Relaxed structures: PdAu

The amount of Pt in strained PdAu was varied, by putting it in place of one Au atom in cells of 32, 16 and 8 atoms. In each cell the atoms and the lattice normal to the strained plane relaxed.

Pt substituting for Au in PdAu (R-3m), under +1% of biaxial strain in the (0001) plane ({111} on the underlying cubic axes), 6.25% Pt, relaxed in PBEsol (VASP):
{"group": "R-3m", "cell": {"a": 11.383, "c": 13.552}, "sites": [["Au", "9e", 0, 0.5, 0], ["Au", "18f", 0, 0.2489, 0], ["Au", "18h", 0.0834, 0.1668, 0.6666], ["Pd", "3b", 0, 0, 0.5], ["Pd", "9d", 0, 0.5, 0.5], ["Pd", "18g", 0, 0.2502, 0.5], ["Pd", "18h", 0.0825, 0.165, 0.1657], ["Pt", "3a", 0, 0, 0]]}

Pt substituting for Au in PdAu (R-3m), under +1% of biaxial strain in the (0001) plane ({111} on the underlying cubic axes), 12.5% Pt, relaxed in PBEsol (VASP):
{"group": "R-3m", "cell": {"a": 5.691, "c": 27.043}, "sites": [["Au", "3b", 0, 0, 0.5], ["Au", "9d", 0, 0.5, 0.5], ["Au", "9e", 0, 0.5, 0], ["Pd", "6c", 0, 0, 0.2499], ["Pd", "18h", 0.0024, 0.5012, 0.7495], ["Pt", "3a", 0, 0, 0]]}

Pt substituting for Au in PdAu (R-3m), under +1% of biaxial strain in the (0001) plane ({111} on the underlying cubic axes), 25% Pt, relaxed in PBEsol (VASP):
{"group": "R-3m", "cell": {"a": 5.691, "c": 13.435}, "sites": [["Au", "9e", 0, 0.5, 0], ["Pd", "3b", 0, 0, 0.5], ["Pd", "9d", 0, 0.5, 0.5], ["Pt", "3a", 0, 0, 0]]}
